Relaxed structures: HfZrS2Se2

The amount of In in strained HfZrS2Se2 was varied, by putting it in place of one Hf atom in cells of 54 and 24 atoms. In each cell the atoms and the lattice normal to the strained plane relaxed.

HfZrS2Se2 (P3m1), under +2.4% of biaxial strain in the (0001) plane, relaxed in PBE+D3(BJ):
{"group": "P3m1", "cell": {"a": 3.759, "c": 11.694}, "sites": [["Hf", "1a", 0, 0, 0.9889], ["S", "1b", "1/3", "2/3", 0.873], ["S", "1c", "2/3", "1/3", 0.6284], ["Se", "1b", "1/3", "2/3", 0.3731], ["Se", "1c", "2/3", "1/3", 0.1253], ["Zr", "1a", 0, 0, 0.5114]]}

In substituting for Hf in HfZrS2Se2 (P3m1), under +2.4% of biaxial strain in the (0001) plane, 11.1% In, relaxed in PBE+D3(BJ):
{"group": "R3m", "cell": {"a": 11.276, "c": 34.974}, "sites": [["Hf", "3a", 0, 0, 0.0035], ["Hf", "3a", 0, 0, 0.3375], ["Hf", "18c", 0.0003, 0.3346, 0.3379], ["In", "3a", 0, 0, 0.6644], ["S", "9b", 0.106, 0.553, 0.3759], ["S", "9b", 0.1105, 0.2211, 0.0426], ["S", "9b", 0.111, 0.2219, 0.3763], ["S", "9b", 0.222, 0.4441, 0.7905], ["S", "9b", 0.2221, 0.111, 0.4573], ["S", "9b", 0.2222, 0.4444, 0.4572], ["Se", "9b", 0.1109, 0.2218, 0.2091], ["Se", "9b", 0.111, 0.5555, 0.2093], ["Se", "9b", 0.1111, 0.2222, 0.8759], ["Se", "9b", 0.2152, 0.4304, 0.2898], ["Se", "9b", 0.2218, 0.1109, 0.2918], ["Se", "9b", 0.2221, 0.111, 0.9579], ["Zr", "3a", 0, 0, 0.1626], ["Zr", "3a", 0, 0, 0.4965], ["Zr", "3a", 0, 0, 0.8295], ["Zr", "18c", 0.0001, 0.3334, 0.4963]]}

In substituting for Hf in HfZrS2Se2 (P3m1), under +2.4% of biaxial strain in the (0001) plane, 25% In, spin-polarized, relaxed in PBE+D3(BJ):
{"group": "P3m1", "cell": {"a": 7.518, "c": 11.614}, "sites": [["Hf", "3d", 0.0033, 0.5016, 0.9833], ["In", "1a", 0, 0, 0.0084], ["S", "1b", "1/3", "2/3", 0.6285], ["S", "1c", "2/3", "1/3", 0.8686], ["S", "3d", 0.1679, 0.3358, 0.8717], ["S", "3d", 0.3328, 0.1664, 0.628], ["Se", "1b", "1/3", "2/3", 0.1253], ["Se", "1c", "2/3", "1/3", 0.3722], ["Se", "3d", 0.1669, 0.3338, 0.3712], ["Se", "3d", 0.3553, 0.1776, 0.1304], ["Zr", "1a", 0, 0, 0.5101], ["Zr", "3d", 0.0002, 0.5001, 0.5111]]}
